Relaxed structures: MnF2

In MnF2, every Mn atom was replaced by Co or Ni. Each began in the structure of MnF2, and the atoms and the lattice relaxed within its symmetry.

MnF2 (P42/mnm), spin-polarized, relaxed in LDA (VASP):
{"group": "P4_2/mnm", "cell": {"a": 4.764, "c": 3.215}, "sites": [["F", "4g", 0.1981, 0.1981, 0.5], ["Mn", "2a", 0, 0, 0]]}

NiF2 (P42/mnm), spin-polarized, relaxed in LDA (VASP):
{"group": "P4_2/mnm", "cell": {"a": 4.544, "c": 2.992}, "sites": [["F", "4g", 0.1981, 0.1981, 0.5], ["Ni", "2a", 0, 0, 0]]}

NiF2 (P42/mnm), held on the lattice of MnF2, spin-polarized, relaxed in PBE (GPAW):
{"group": "P4_2/mnm", "cell": {"a": 4.948, "c": 3.334}, "sites": [["F", "4g", 0.1897, 0.1897, 0.5], ["Ni", "2a", 0, 0, 0]]}

NiF2 (P42/mnm), held on the lattice of MnF2, spin-polarized, relaxed in LDA (VASP):
{"group": "P4_2/mnm", "cell": {"a": 4.764, "c": 3.214}, "sites": [["F", "4g", 0.192, 0.192, 0.5], ["Ni", "2a", 0, 0, 0]]}
